Monoclinic Ga3TeSeS from first principles

The starting structure is that of GaSe (R3m), with 1/3 of the Se replaced by S and 1/3 of the Se replaced by Te in one ordered arrangement.

How was it computed?
VASP relaxed the cell in HSE06+D3, with PBE PAW potentials (S, Ga_d, Se, Te_GW), a 450 eV cutoff, Gaussian smearing of 0.02 eV, 25% exact exchange screened at 0.2 1/Å, Pulay mixing, and energies, forces and stresses corrected to twice the k-points along each axis by r2SCAN's change. A copy was also relaxed with r2SCAN+D3(BJ) (our DFT code).

Computing times, on virtual CPUs of a shared AMD EPYC server
Method | k-points | One run
HSE06+D3 (VASP) | 3×3×3 | not given
r2SCAN+D3(BJ) (our DFT code) | 7×7×7 | 1.9 min on 4 CPUs
MS1 (VASP) | 7×7×7 | not given
r2SCAN (GPAW) | 7×7×7 | not given
HISS+SOC (our DFT code) | 4×4×4 | 7.4 min on 16 CPUs
One run is the wall time to compute the 12-atom cell from scratch, at fixed geometry with those k-points, plus any analysis of its bands, orbitals and charges, which differs between methods. Semilocal runs correct the energies, forces and stresses of HSE06+D3 (VASP) and HISS+SOC (our DFT code) for a coarse k-mesh, and a single run's time leaves them out.

Spin-orbit coupling is left out of the properties listed below, though the crystal holds Te. The formation energy's elemental references include the S8 molecule. HSE06+D3 (VASP): In tests on layered crystals, this functional mostly had a layer's own lattice within 1%, but put the layers 2 to 3% too far apart. The HSE06+D3 k-mesh is coarse, which can put its gap about 0.1 eV off.

Where are the atoms?
The crystal is monoclinic (Cm). Its primitive cell in fractional coordinates:
a, b, c = 3.822, 8.708, 10.062 Å; α, β, γ = 79.99°, 100.95°, 102.68°
S 0.6642 0.7417 0.5867
S 0.898 0.2726 0.5234
Ga 0.9366 0.8545 0.0187
Ga 0.7367 0.1513 0.3221
Ga 0.611 0.8606 0.3614
Ga 0.3963 0.1522 0.6404
Ga 0.266 0.8604 0.6715
Ga 0.0641 0.1457 0.9825
Se 0.2364 0.2819 0.1908
Se 0.5659 0.2792 0.8525
Te 0.9822 0.6969 0.2676
Te 0.3066 0.697 0.9163

What is known of its stability?
At 0 K, rVV10 in our DFT code finds no imaginary vibration at the zone centre.

What does the calculation predict?
Band gap (eV): HSE06+D3 gives 1.80, r2SCAN+D3(BJ) gives 1.33
Formation energy (eV/atom): r2SCAN+D3(BJ) gives −0.612
Volume per atom (Å³): HSE06+D3 gives 26.47, r2SCAN+D3(BJ) gives 25.74
Harmonic-mean hole mass (m_e): r2SCAN+D3(BJ) gives 0.40

In HSE06+D3 the gap is direct. rVV10 in our DFT code disagrees on the band gap, giving 0.37 eV. Local-orbital LDA in the program CP2K disagrees on the band gap, giving 0.70 eV.